Relaxed structures: Co2Si

In Co2Si, a fraction x of the Si atoms was replaced by Ge. Every composition used one cell of 12 atoms with 4 of these sites, and the atoms and the lattice relaxed.

Co2Si (Pnma), spin-polarized, relaxed in PBEsol:
{"group": "Pnma", "cell": {"a": 4.806, "b": 3.67, "c": 6.974}, "sites": [["Co", "4c", 0.0383, 0.25, 0.7811], ["Co", "4c", 0.1731, 0.25, 0.435], ["Si", "4c", 0.1994, 0.25, 0.1051]]}

Co8Si3Ge (Pm), spin-polarized, relaxed in PBEsol:
{"group": "Pm", "cell": {"a": 4.846, "b": 3.69, "c": 7.018, "beta": 90.14}, "sites": [["Co", "1a", 0.3264, 0, 0.0653], ["Co", "1a", 0.4559, 0, 0.7226], ["Co", "1a", 0.8315, 0, 0.4291], ["Co", "1a", 0.9627, 0, 0.7847], ["Co", "1b", 0.0383, 0.5, 0.2176], ["Co", "1b", 0.1781, 0.5, 0.5639], ["Co", "1b", 0.5364, 0.5, 0.2782], ["Co", "1b", 0.6717, 0.5, 0.9396], ["Ge", "1b", 0.7002, 0.5, 0.6056], ["Si", "1a", 0.2992, 0, 0.3929], ["Si", "1a", 0.7996, 0, 0.1046], ["Si", "1b", 0.1998, 0.5, 0.8959]]}

Co8Si3Ge (Pm), spin-polarized, relaxed in r2SCAN (doubtful):
{"group": "Pm", "cell": {"a": 4.894, "b": 3.727, "c": 7.018, "beta": 90.15}, "sites": [["Co", "1a", 0.3275, 0, 0.0638], ["Co", "1a", 0.4583, 0, 0.7249], ["Co", "1a", 0.8319, 0, 0.4307], ["Co", "1a", 0.9659, 0, 0.7828], ["Co", "1b", 0.0356, 0.5, 0.2194], ["Co", "1b", 0.178, 0.5, 0.5616], ["Co", "1b", 0.5337, 0.5, 0.2764], ["Co", "1b", 0.6713, 0.5, 0.9415], ["Ge", "1b", 0.7023, 0.5, 0.6049], ["Si", "1a", 0.296, 0, 0.3934], ["Si", "1a", 0.7979, 0, 0.1034], ["Si", "1b", 0.2016, 0.5, 0.8971]]}

Co4SiGe (Pmn21), spin-polarized, relaxed in PBEsol:
{"group": "Pmn2_1", "cell": {"a": 3.713, "b": 4.887, "c": 7.055}, "sites": [["Co", "2a", 0, 0.2939, 0.7211], ["Co", "2a", 0, 0.4285, 0.0642], ["Co", "2a", 0, 0.7849, 0.7813], ["Co", "2a", 0, 0.9164, 0.4344], ["Ge", "2a", 0, 0.9508, 0.1051], ["Si", "2a", 0, 0.4512, 0.394]]}

Co8SiGe3 (Pm), spin-polarized, relaxed in PBEsol:
{"group": "Pm", "cell": {"a": 4.919, "b": 3.74, "c": 7.095, "beta": 90.11}, "sites": [["Co", "1a", 0.0414, 0, 0.7754], ["Co", "1a", 0.1774, 0, 0.4407], ["Co", "1a", 0.5344, 0, 0.7177], ["Co", "1a", 0.6729, 0, 0.0646], ["Co", "1b", 0.3251, 0.5, 0.9297], ["Co", "1b", 0.4575, 0.5, 0.283], ["Co", "1b", 0.8331, 0.5, 0.5656], ["Co", "1b", 0.9599, 0.5, 0.2223], ["Ge", "1a", 0.201, 0, 0.1061], ["Ge", "1a", 0.7006, 0, 0.3959], ["Ge", "1b", 0.7987, 0.5, 0.8936], ["Si", "1b", 0.2981, 0.5, 0.6053]]}

Co8SiGe3 (Pm), spin-polarized, relaxed in r2SCAN (doubtful):
{"group": "Pm", "cell": {"a": 4.96, "b": 3.785, "c": 7.106, "beta": 90.11}, "sites": [["Co", "1a", 0.0389, 0, 0.7736], ["Co", "1a", 0.1779, 0, 0.4424], ["Co", "1a", 0.5311, 0, 0.7197], ["Co", "1a", 0.6735, 0, 0.0625], ["Co", "1b", 0.3245, 0.5, 0.9315], ["Co", "1b", 0.4609, 0.5, 0.2804], ["Co", "1b", 0.8331, 0.5, 0.5641], ["Co", "1b", 0.963, 0.5, 0.2247], ["Ge", "1a", 0.2033, 0, 0.1054], ["Ge", "1a", 0.7027, 0, 0.3972], ["Ge", "1b", 0.7958, 0.5, 0.8942], ["Si", "1b", 0.2955, 0.5, 0.6043]]}
